Relaxed structures: RuCo5

Biaxial strain was applied to RuCo5 in the (0001) plane. Positive strain is tensile. The atoms and the rest of the lattice relaxed, so that the only stress is the imposed one.

RuCo5 (P-3m1), spin-polarized, relaxed in PBE (VASP):
{"group": "P-3m1", "cell": {"a": 2.567, "c": 24.176}, "sites": [["Co", "2d", "1/3", "2/3", 0.2136], ["Co", "2d", "1/3", "2/3", 0.3773], ["Co", "2d", "1/3", "2/3", 0.5409], ["Co", "2d", "1/3", "2/3", 0.7045], ["Co", "2d", "1/3", "2/3", 0.8677], ["Ru", "2d", "1/3", "2/3", 0.0451]]}

RuCo5 (P-3m1), -1.2% biaxial strain in the (0001) plane, spin-polarized, relaxed in PBE (VASP):
{"group": "P-3m1", "cell": {"a": 2.536, "c": 24.362}, "sites": [["Co", "2d", "1/3", "2/3", 0.2138], ["Co", "2d", "1/3", "2/3", 0.3773], ["Co", "2d", "1/3", "2/3", 0.5409], ["Co", "2d", "1/3", "2/3", 0.7044], ["Co", "2d", "1/3", "2/3", 0.8674], ["Ru", "2d", "1/3", "2/3", 0.0454]]}

RuCo5 (P-3m1), -2.4% biaxial strain in the (0001) plane, spin-polarized, relaxed in PBE (VASP):
{"group": "P-3m1", "cell": {"a": 2.505, "c": 24.547}, "sites": [["Co", "2d", "1/3", "2/3", 0.214], ["Co", "2d", "1/3", "2/3", 0.3774], ["Co", "2d", "1/3", "2/3", 0.5408], ["Co", "2d", "1/3", "2/3", 0.7042], ["Co", "2d", "1/3", "2/3", 0.8672], ["Ru", "2d", "1/3", "2/3", 0.0457]]}

RuCo5 (P-3m1), -3.6% biaxial strain in the (0001) plane, spin-polarized, relaxed in PBE (VASP):
{"group": "P-3m1", "cell": {"a": 2.475, "c": 24.736}, "sites": [["Co", "2d", "1/3", "2/3", 0.2141], ["Co", "2d", "1/3", "2/3", 0.3775], ["Co", "2d", "1/3", "2/3", 0.5408], ["Co", "2d", "1/3", "2/3", 0.7041], ["Co", "2d", "1/3", "2/3", 0.8669], ["Ru", "2d", "1/3", "2/3", 0.046]]}

RuCo5 (P-3m1), -3.6% biaxial strain in the (0001) plane, other dimensions held, spin-polarized, relaxed in PBE (VASP):
{"group": "P-3m1", "cell": {"a": 2.475, "c": 24.176}, "sites": [["Co", "2d", "1/3", "2/3", 0.2145], ["Co", "2d", "1/3", "2/3", 0.3777], ["Co", "2d", "1/3", "2/3", 0.5408], ["Co", "2d", "1/3", "2/3", 0.7039], ["Co", "2d", "1/3", "2/3", 0.8666], ["Ru", "2d", "1/3", "2/3", 0.0463]]}
